Trigonal Ru2O3 from first principles

Ru2O3 was derived from V2O3 (C2/c) by replacing V by Ru.

How was it computed?
VASP relaxed the cell in PBEsol, with PBE PAW potentials (O, Ru_pv), a 520 eV cutoff, Gaussian smearing of 0.1 eV. That geometry also served for SCAN (VASP). A copy was also relaxed with the machine-learned potential PET-OMat-S.

Computing times, on virtual CPUs of a shared server
Method | k-points | One run
PBEsol (VASP) | 8×8×8 | 2.1 min on 1 CPU
SCAN (VASP) | 8×8×8 | 3.2 min on 4 CPUs
PET-OMat-S | n/a | under 1 s on 1 CPU
One run is the wall time to compute the 10-atom cell from scratch, at fixed geometry with those k-points, plus any analysis of its bands, orbitals and charges, which differs between methods.

The density of states is a broadened average over interpolated bands, and can be 20% or more from the value at the Fermi level itself.

Where are the atoms?
The crystal is trigonal (R-3c). Its primitive cell in extended XYZ format, in Å:
10
Lattice="-2.5893 4.4849 0 2.5893 4.4849 0 0 -2.9899 -4.4346" pbc="T T T"
O -2.209 3.737 -1.109
O 2.209 2.242 -3.326
O -0.457 0.792 -3.326
O 0.457 5.188 -1.109
O 0.457 2.287 -1.109
O -0.457 3.693 -3.326
Ru 1.295 0.747 -4.308
Ru 1.295 3.737 -2.344
Ru -1.295 5.232 -0.126
Ru -1.295 2.242 -2.091

What does the calculation predict?
Property | Method and value
Formation energy (eV/atom) | PBEsol gives −0.826
Volume per atom (Å³) | PBEsol gives 10.30, PET-OMat-S gives 10.71
Bulk modulus (GPa) | PET-OMat-S gives 218
Density of states at E_F (states/eV per atom) | PBEsol gives 0.66, SCAN gives 0.47

It has no band gap in PBEsol, and the states at the Fermi level are mainly Ru d.

What is known of its stability?
At 0 K, PET-OMat-S finds no imaginary vibration in a supercell of 80 atoms.